Orthorhombic Ta4CoCu3Al4 from first principles

The starting structure is that of TaCuAl (Amm2), with 1/4 of the Cu replaced by Co in one ordered arrangement.

Method
VASP relaxed the cell in r2SCAN, with PBE PAW potentials (Al, Co, Cu, Ta_pv), a 500 eV cutoff, Gaussian smearing of 0.1 eV. A copy was also relaxed with PBEsol (VASP) and the machine-learned potential MACE-MPA-0.

Computing times, on virtual CPUs of a shared Intel Xeon server
Method | k-points | One run
r2SCAN (VASP) | 4×8×8 | not given
r2SCAN (GPAW) | 4×8×8 | 5.7 min on 8 CPUs
PBEsol (VASP) | 4×8×8 | not given
MS-PBEl (VASP) | 4×8×8 | not given
MACE-MPA-0 | n/a | under 1 s on 1 CPU
One run is the wall time to compute the 12-atom cell from scratch, at fixed geometry with those k-points, plus any analysis of its bands, orbitals and charges, which differs between methods.

The properties listed below are for a state with no moment on Co. The density of states is a broadened average over interpolated bands, and can be 20% or more from the value at the Fermi level itself.

Structure
Orthorhombic, Amm2 (No. 38), with a = 8.018 Å, b = 5.016 Å, c = 8.478 Å
Al 4c (0.263, 0, 0.003), 4d (0, 0.242, 0.408)
Co 2b (1/2, 0, 0.829)
Cu 2a (0, 0, 0.162), 4e (1/2, 0.260, 0.087)
Ta 4c (0.195, 0, 0.669), 4c (0.319, 0, 0.338)

Properties
Method | Formation energy (eV/atom) | Volume per atom (Å³) | Bulk modulus (GPa) | Density of states within 0.4 eV of E_F (states/eV per atom)
r2SCAN | −0.275 | 14.21 | n/a | 0.68
PBEsol | −0.253 | 14.07 | n/a | 0.74
MACE-MPA-0 | −0.270 | 14.41 | 186 | n/a

It has no band gap in r2SCAN, and the states at the Fermi level are mainly Ta d and Co d.

Stability
At 0 K, MACE-MPA-0 finds no imaginary vibration in a supercell of 48 atoms.